Trigonal Na2PdO6 from first principles

The starting structure is that of K2PtO6 (R-3), with Pt replaced by Pd and K replaced by Na.

PBE: plane-wave DFT (GPAW), gave the structure
HSE06: hybrid DFT (VASP), at the PBE geometry
PET-OMat-S: machine-learned potential, relaxed for itself
LAK: meta-GGA DFT (VASP), relaxed for itself

Computing times, on virtual CPUs of a shared server
Method | k-points | One run
PBE (GPAW) | 7×7×7 | 2.3 min on 4 CPUs
LAK (VASP) | 7×7×7 | not given
HSE06 (VASP) | 4×4×4 | not given
PET-OMat-S | n/a | under 1 s on 1 CPU
One run is the wall time to compute the 9-atom cell from scratch, at fixed geometry with those k-points, plus any analysis of its bands, orbitals and charges, which differs between methods.

A machine-learned potential finds that this structure, once disturbed, distorts and gains at least 31 meV per atom.

The crystal is trigonal (R-3). Its primitive cell in extended XYZ format, in Å:
9
Lattice="3.0825 1.7797 3.2712 -3.0825 1.7797 3.2712 0 -3.5594 3.2712" pbc="T T T"
O 1.4 2.214 4.365
O -2.617 0.105 4.365
O 1.217 -2.319 4.365
O -1.4 -2.214 5.449
O 2.617 -0.105 5.449
O -1.217 2.319 5.449
Na 0 0 3.451
Na 0 0 6.363
Pd 0 0 0

Na has 3 O at 2.32 Å; Pd has 6 O at 2.05 Å.

At 0 K, PET-OMat-S finds it unstable against strain.

Property | Method and value
Band gap (eV) | PBE gives 0.03, HSE06 gives 1.47, LAK gives 0.57
Formation energy (eV/atom) | PBE gives −0.550, LAK gives −0.762
Volume per atom (Å³) | PBE gives 11.96, PET-OMat-S gives 11.90, LAK gives 11.29